Relaxed structures: HfGeO4

In HfGeO4, every Ge atom was replaced by V, Zr or Sn. Each began in the structure of HfGeO4, and the atoms and the lattice relaxed within its symmetry.

HfZrO4 (P-4m2), held on the lattice of HfGeO4, relaxed in PBE (VASP):
{"group": "P-4m2", "cell": {"a": 3.454, "c": 5.458}, "sites": [["Hf", "1c", 0.5, 0.5, 0.5], ["O", "2g", 0, 0.5, 0.1954], ["O", "2g", 0, 0.5, 0.6912], ["Zr", "1a", 0, 0, 0]]}
